Computed properties of Mg8LaPr3 (P-4m2)

Mg8LaPr3 was built from Mg2Pr (Fd-3m) by replacing 25% of the Pr by La in an ordered pattern.

How was it computed?
PBE: plane-wave DFT, gave the structure
PET-OMat-S: machine-learned potential, relaxed for itself

Computing times, on virtual CPUs of a shared Intel Xeon (Granite Rapids) server
Method | k-points | One run
PBE | 5×5×4 | 1.8 min on 8 CPUs
PET-OMat-S | n/a | under 1 s on 1 CPU
One run is the wall time to compute the 12-atom cell from scratch, at fixed geometry with those k-points, plus any analysis of its bands, orbitals and charges, which differs between methods.

The density of states is a broadened average over interpolated bands, and can be 20% or more from the value at the Fermi level itself. PBE: Without U the 4f levels lie too near the Fermi level. The spins were started parallel, and another order may lie lower.

Where are the atoms?
The crystal is tetragonal (P-4m2). Its primitive cell in extended XYZ format, in Å:
12
Lattice="-4.3795 0 4.3795 -4.3795 0 -4.3795 0 -8.7335 0" pbc="T T T"
Mg -1.093 -7.64 -1.093
Mg -5.474 -3.279 -1.095
Mg -5.473 -5.46 1.093
Mg -1.095 -1.088 1.095
Mg -3.286 -5.46 -1.093
Mg -3.285 -1.088 3.285
Mg -3.286 -7.64 -3.286
Mg -3.285 -3.279 1.095
La -2.19 -2.183 -2.19
Pr -2.19 -6.55 2.19
Pr 0 -4.409 0
Pr -4.38 -8.691 0

What does the calculation predict?
Property | Method and value
Formation energy (eV/atom) | PBE gives −0.115, PET-OMat-S gives −0.107
Spin moment per atom (μB) | PBE gives 0.64
Volume per atom (Å³) | PBE gives 27.92, PET-OMat-S gives 27.69
Bulk modulus (GPa) | PET-OMat-S gives 36
Density of states within 0.4 eV of E_F (states/eV per atom) | PBE gives 2.00

It has no band gap in PBE, and the states at the Fermi level are mainly Pr f and Pr d. r2SCAN in a DFT program has no result, as its electronic state failed the program's own checks.

What is known of its stability?
At 0 K, PET-OMat-S finds no imaginary vibration in a supercell of 48 atoms.